Relaxed structures: LaYO3

The amount of Lu in LaYO3 was varied, by putting it in place of one La atom in cells of 40 and 20 atoms. In each cell the atoms and the lattice relaxed.

Lu substituting for La in LaYO3 (Pnma), 12.5% Lu, relaxed in HSE06:
40
Lattice="-6.0448 0 -5.8343 6.0426 0 -5.8319 0 -8.5119 0" pbc="T T T"
Y -0.01 -8.493 -11.636
Y -0.01 -4.274 -11.636
O 0.356 -2.128 -10.912
O -1.053 -7.878 -9.747
O -1.053 -4.89 -9.747
Lu 0.3 -6.384 -8.888
Y 2.998 -8.51 -8.758
Y 2.998 -4.258 -8.758
Y -2.984 -8.486 -8.749
Y -2.984 -4.282 -8.749
La -0.288 -2.128 -8.651
O -3.419 -6.384 -7.975
O 2.502 -6.384 -8.025
O 1.216 -3.6 -7.59
O 1.216 -0.656 -7.59
O -1.855 -3.659 -6.942
O 4.17 -3.721 -6.926
O -1.855 -0.597 -6.942
O 4.17 -0.535 -6.926
O -0.33 -6.384 -6.782
Y 0.003 -8.484 -5.875
Y 0.003 -4.284 -5.875
La -3.324 -2.128 -5.944
La 2.695 -2.128 -5.95
La 3.269 -6.384 -5.816
La -2.724 -6.384 -5.723
O 0.349 -2.128 -5.073
O -4.226 -7.876 -4.687
O 1.853 -7.906 -4.71
O -4.226 -4.892 -4.687
O 1.853 -4.862 -4.71
O -1.197 -7.877 -4.083
O -1.197 -4.891 -4.083
O -2.651 -2.128 -3.668
O 3.398 -2.128 -3.672
La 0.306 -6.384 -3.006
La -0.265 -2.128 -2.83
O 1.182 -3.677 -1.784
O 1.182 -0.578 -1.784
O -0.42 -6.384 -0.768

Lu substituting for La in LaYO3 (Pnma), 12.5% Lu, relaxed in PBEsol:
40
Lattice="-6.0233 0 -5.8127 6.0137 0 -5.8028 0 -8.4536 0" pbc="T T T"
Y -0.018 -8.437 -11.586
Y -0.018 -4.243 -11.586
O 0.35 -2.113 -10.859
O -1.055 -7.818 -9.706
O -1.055 -4.862 -9.706
Lu 0.312 -6.34 -8.873
Y -2.976 -8.427 -8.715
Y 2.982 -8.449 -8.716
Y -2.976 -4.254 -8.715
Y 2.982 -4.231 -8.716
La -0.3 -2.113 -8.609
O 2.489 -6.34 -7.975
O -3.414 -6.34 -7.937
O 1.212 -3.564 -7.553
O 1.212 -0.663 -7.553
O 4.149 -3.695 -6.892
O -1.85 -3.631 -6.914
O -1.85 -0.596 -6.914
O 4.149 -0.532 -6.892
O -0.331 -6.34 -6.774
Y 0.001 -8.418 -5.856
Y 0.001 -4.263 -5.856
La -3.319 -2.113 -5.924
La 2.67 -2.113 -5.923
La 3.266 -6.34 -5.783
La -2.709 -6.34 -5.699
O 0.339 -2.113 -5.053
O -4.227 -7.8 -4.651
O 1.837 -7.847 -4.684
O -4.227 -4.88 -4.651
O 1.837 -4.833 -4.684
O -1.2 -7.816 -4.073
O -1.2 -4.864 -4.073
O -2.64 -2.113 -3.657
O 3.379 -2.113 -3.656
La 0.31 -6.34 -2.998
La -0.272 -2.113 -2.82
O 1.181 -3.646 -1.77
O 1.181 -0.581 -1.77
O -0.415 -6.34 -0.769

Lu substituting for La in LaYO3 (Pnma), 12.5% Lu, relaxed in r2SCAN:
40
Lattice="-6.066 0 -5.8538 6.061 0 -5.8486 0 -8.506 0" pbc="T T T"
Y -0.014 -8.486 -11.67
Y -0.014 -4.273 -11.67
O 0.344 -2.126 -10.953
O -1.043 -7.876 -9.761
O -1.043 -4.883 -9.761
Lu 0.302 -6.379 -8.911
Y -2.993 -8.48 -8.778
Y 3.005 -8.502 -8.786
Y -2.993 -4.279 -8.778
Y 3.005 -4.257 -8.786
La -0.291 -2.126 -8.681
O 2.5 -6.379 -8.058
O -3.426 -6.379 -8.006
O 1.217 -3.601 -7.616
O 1.217 -0.652 -7.616
O -1.869 -3.666 -6.956
O -1.869 -0.587 -6.956
O 4.175 -3.732 -6.938
O 4.175 -0.521 -6.938
O -0.324 -6.379 -6.814
La -3.34 -2.126 -5.958
La 2.699 -2.126 -5.964
Y 0.001 -8.476 -5.895
Y 0.001 -4.283 -5.895
La 3.278 -6.379 -5.844
La -2.731 -6.379 -5.748
O 0.338 -2.126 -5.096
O -4.237 -7.876 -4.708
O 1.863 -7.909 -4.73
O -4.237 -4.883 -4.708
O 1.863 -4.85 -4.73
O -1.196 -7.878 -4.09
O -1.196 -4.881 -4.09
O -2.668 -2.126 -3.673
O 3.402 -2.126 -3.677
La 0.312 -6.379 -3.01
La -0.269 -2.126 -2.844
O 1.181 -3.685 -1.795
O 1.181 -0.568 -1.795
O -0.417 -6.379 -0.765

Lu substituting for La in LaYO3 (Pnma), 25% Lu, relaxed in HSE06:
20
Lattice="-0.0299 -0.0141 5.8449 6.0014 -0.0466 -0.031 -0.0658 8.4748 -0.0206" pbc="T T T"
Y 0.084 0.121 0.01
La 3.232 2.213 0.039
Y 5.891 4.218 -0.016
O 0.279 6.375 0.714
O 2.142 0.346 0.927
O 1.577 3.451 1.236
O 4.681 3.544 1.793
O 5.128 0.618 1.949
O 3.304 6.342 2.211
Y 3.053 0.066 2.928
Lu 0.186 2.4 2.907
Y 2.867 4.232 2.926
La 5.68 6.433 2.956
O 2.383 2.089 3.648
O 0.845 4.62 3.892
O 1.257 7.759 4.119
O 4.237 7.808 4.632
O 5.521 2.092 4.942
O 3.839 4.599 4.886
La 2.658 6.491 5.77

Lu substituting for La in LaYO3 (Pnma), 25% Lu, relaxed in PBEsol:
20
Lattice="-0.0312 -0.0143 5.8194 5.9689 -0.0504 -0.0324 -0.0712 8.4256 -0.021" pbc="T T T"
Y 0.087 0.129 0.011
La 3.218 2.204 0.035
Y 5.86 4.194 -0.018
O 0.266 6.345 0.706
O 2.143 0.33 0.914
O 1.561 3.417 1.236
O 4.652 3.517 1.784
O 5.11 0.609 1.948
O 3.276 6.306 2.203
Y 3.039 0.072 2.915
Lu 0.183 2.387 2.895
Y 2.847 4.21 2.912
La 5.641 6.398 2.94
O 2.357 2.077 3.635
O 0.832 4.594 3.87
O 1.25 7.712 4.103
O 4.216 7.75 4.604
O 5.485 2.077 4.911
O 3.806 4.555 4.874
La 2.634 6.451 5.743

Lu substituting for La in LaYO3 (Pnma), 25% Lu, relaxed in r2SCAN:
20
Lattice="-0.0322 -0.0156 5.8516 6.0158 -0.0521 -0.0334 -0.0737 8.4817 -0.0229" pbc="T T T"
Y 0.08 0.124 0.01
La 3.245 2.2 0.035
Y 5.908 4.213 -0.018
O 0.259 6.384 0.709
O 2.14 0.341 0.925
O 1.585 3.446 1.236
O 4.711 3.556 1.811
O 5.131 0.633 1.946
O 3.292 6.343 2.213
Y 3.055 0.063 2.929
Lu 0.189 2.396 2.909
Y 2.876 4.228 2.927
La 5.68 6.417 2.959
O 2.378 2.085 3.649
O 0.863 4.63 3.908
O 1.24 7.769 4.114
O 4.224 7.818 4.642
O 5.537 2.088 4.931
O 3.858 4.597 4.887
La 2.646 6.48 5.767
